Relaxed structures: MgZnSe2

In MgZnSe2, every Se atom was replaced by O or Te. Each began in the structure of MgZnSe2, and the atoms and the lattice relaxed within its symmetry.

MgZnSe2 (P63mc), relaxed in PBEsol (VASP):
{"group": "P6_3mc", "cell": {"a": 4.084, "c": 13.438}, "sites": [["Mg", "2b", "1/3", "2/3", 0.2504], ["Se", "2a", 0, 0, 0.1819], ["Se", "2b", "1/3", "2/3", 0.4425], ["Zn", "2a", 0, 0, 0.0002]]}

MgZnSe2 (P63mc), relaxed in LDA+U (Quantum ESPRESSO):
{"group": "P6_3mc", "cell": {"a": 4.038, "c": 13.295}, "sites": [["Mg", "2b", "1/3", "2/3", 0.2505], ["Se", "2a", 0, 0, 0.182], ["Se", "2b", "1/3", "2/3", 0.4423], ["Zn", "2a", 0, 0, 0.0002]]}

MgZnSe2 (P63mc), relaxed in PBE (SIESTA):
{"group": "P6_3mc", "cell": {"a": 4.187, "c": 13.672}, "sites": [["Mg", "2b", "1/3", "2/3", 0.2496], ["Se", "2a", 0, 0, 0.1839], ["Se", "2b", "1/3", "2/3", 0.4413], ["Zn", "2a", 0, 0, 0.0001]]}

MgZnO2 (P63mc), relaxed in PBEsol (VASP):
{"group": "P6_3mc", "cell": {"a": 3.243, "c": 10.428}, "sites": [["Mg", "2b", "1/3", "2/3", 0.2475], ["O", "2a", 0, 0, 0.1901], ["O", "2b", "1/3", "2/3", 0.4371], ["Zn", "2a", 0, 0, 0.0004]]}

MgZnTe2 (P63mc), relaxed in PBEsol (VASP):
{"group": "P6_3mc", "cell": {"a": 4.405, "c": 14.581}, "sites": [["Mg", "2b", "1/3", "2/3", 0.2513], ["Te", "2a", 0, 0, 0.1804], ["Te", "2b", "1/3", "2/3", 0.4433], ["Zn", "2a", 0, 0, 0.5]]}

MgZnTe2 (P63mc), relaxed in LDA+U (Quantum ESPRESSO):
{"group": "P6_3mc", "cell": {"a": 4.358, "c": 14.427}, "sites": [["Mg", "2b", "1/3", "2/3", 0.2513], ["Te", "2a", 0, 0, 0.1808], ["Te", "2b", "1/3", "2/3", 0.4429], ["Zn", "2a", 0, 0, 0.0001]]}

MgZnTe2 (P63mc), relaxed in PBE (SIESTA):
{"group": "P6_3mc", "cell": {"a": 4.525, "c": 14.82}, "sites": [["Mg", "2b", "1/3", "2/3", 0.2502], ["Te", "2a", 0, 0, 0.1828], ["Te", "2b", "1/3", "2/3", 0.442], ["Zn", "2a", 0, 0, 0.4999]]}
